Crystal record: IrCuZn6 (Pmm2)

IrCuZn6 was derived from IrCoZn6 (Pmm2) by replacing Co by Cu.

Method
Structure relaxed by r2SCAN in a DFT program. Relaxed separately: the hybrid HSE06, PBEsol and the machine-learned potential MACE-MPA-0.

Computing times, on virtual CPUs of a shared Intel Xeon server
Method | k-points | One run
r2SCAN | 8×7×8 | 2.8 min on 1 CPU
PBEsol | 8×7×8 | 2.1 min on 1 CPU
r2SCAN+rVV10 | 8×7×8 | 1.8 min on 1 CPU
HISS | 7×6×7 | 1.8 min on 6 CPUs
HSE06 | 7×6×7 | 1.7 min on 6 CPUs
MACE-MPA-0 | n/a | under 1 s on 1 CPU
One run is the wall time to compute the 8-atom cell from scratch, at fixed geometry with those k-points, plus any analysis of its bands, orbitals and charges, which differs between methods.

HSE06 tends to make a metal's bands too wide and its moments too large, so a GGA is often nearer to measurement. The density of states is a broadened average over interpolated bands, and can be 20% or more from the value at the Fermi level itself.

Structure
The crystal is orthorhombic (Pmm2). Its primitive cell in extended XYZ format, in Å:
8
Lattice="4.2648 0 0 0 5.3013 0 0 0 4.7578" pbc="T T T"
Cu 0 0 4.749
Zn 0 2.651 0.084
Zn 2.132 0 1.452
Zn 0 1.298 2.392
Zn 0 4.003 2.392
Zn 2.132 1.344 3.945
Zn 2.132 3.957 3.945
Ir 2.132 2.651 1.599

Stability
At 0 K, PBEsol finds no imaginary vibration at the zone centre.

Properties
Formation energy (eV/atom): r2SCAN gives −0.160, HSE06 gives −0.178, PBEsol gives −0.139, MACE-MPA-0 gives −0.136
Volume per atom (Å³): r2SCAN gives 13.45, HSE06 gives 13.89, PBEsol gives 13.28, MACE-MPA-0 gives 13.95
Bulk modulus (GPa): r2SCAN gives 134, PBEsol gives 137, MACE-MPA-0 gives 108
Density of states at E_F (states/eV per atom): r2SCAN gives 0.28, HSE06 gives 0.25, PBEsol gives 0.29
Shear modulus (GPa): r2SCAN gives 52, PBEsol gives 53, MACE-MPA-0 gives 38
Debye temperature from elasticity (K): r2SCAN gives 321, PBEsol gives 322, MACE-MPA-0 gives 276
Highest phonon at Γ (cm⁻¹): PBEsol gives 238, MACE-MPA-0 gives 197

It has no band gap in r2SCAN. It has none in HISS or HSE06 either.